Trigonal Sr2La2CoTe2O12 from first principles

This crystal was built from Ba2La2CoTe2O12 (R-3) by replacing Ba by Sr.

How was it computed?
We optimised the atoms and lattice with plane-wave HSE06 in our DFT code, keeping the symmetry. We then ran PBEsol+SOC (VASP) and LDA+U (VASP; U = 5 eV on Co d) on the result. For comparison we relaxed it with r2SCAN (our DFT code).

Computing times, on virtual CPUs of a shared AMD EPYC server
Method | k-points | One run
HSE06 (our DFT code) | 3×3×3 | 96 s on 2 CPUs
r2SCAN (our DFT code) | 4×4×4 | 1.8 min on 1 CPU
PBEsol+SOC (VASP) | 4×4×4 | not given
LDA+U (VASP) | 4×4×4 | not given
OFR2 (VASP) | 4×4×4 | not given
PBEsol+DMFT (w2dynamics) | 8×8×8 | not given
One run is the wall time to compute the 19-atom cell from scratch, at fixed geometry with those k-points, plus any analysis of its bands, orbitals and charges, which differs between methods. Semilocal runs correct the energies, forces and stresses of HSE06 (our DFT code) for a coarse k-mesh, and a single run's time leaves them out. DMFT's k-points and times are for primitive cells, which can have fewer atoms, and one run covers its bands and all the iterations of its loop.

The HSE06 k-mesh is coarse, which can put its gap about 0.05 eV off. The spins were started parallel, and another order may lie lower.

Where are the atoms?
data_Sr2La2CoTe2O12
_symmetry_space_group_name_H-M 'R-3'
_symmetry_Int_Tables_number 148
_cell_length_a 5.656
_cell_length_b 5.656
_cell_length_c 27.008
_cell_angle_alpha 90
_cell_angle_beta 90
_cell_angle_gamma 120
loop_
_atom_site_label
_atom_site_fract_x
_atom_site_fract_y
_atom_site_fract_z
O1 0.1034 0.3379 0.2154
O2 0.1124 0.3638 0.0389
Co1 0 0 0
Te1 0 0 0.4172
Sr1 0 0 0.1412
La1 0 0 0.2889

Sr has 6 O at 2.54 to 2.63 Å; Co has 6 O at 2.11 Å; Te has 6 O at 1.89 to 1.96 Å.

What does the calculation predict?
Property | HSE06 | r2SCAN | PBEsol+SOC | LDA+U
Band gap (eV) | 4.01 | 1.64 | 0.30 | 2.91
Formation energy (eV/atom) | −2.311 | −2.420 | n/a | n/a
Spin moment per atom (μB) | 0.16 | 0.16 | 0.16 | 0.16
Volume per atom (Å³) | 13.13 | 13.09 | n/a | n/a
Bulk modulus (GPa) | 110 | 113 | n/a | n/a
Harmonic-mean electron mass (m_e) | n/a | 5.673 | n/a | 0.588

In VASP, PBEsol converged to another spin state. Dynamical mean-field theory (PBEsol+DMFT in w2dynamics; U = 8.1 eV and J = 0.88 eV on Co d; a static U of 8 eV on O p and 2 eV on Te p; no 4f states) describes the paramagnet at 600 K. Such results depend on U and J, and a gap is typically 0.6 eV off. The paramagnet is an insulator, whose states are 91% Co d just below the gap and 3% just above. It has a gap of about 3.1 eV and unscreened d moments of up to 2.9 μB.

What is known of its stability?
At 0 K, PBEsol in our DFT code finds no imaginary vibration at the zone centre.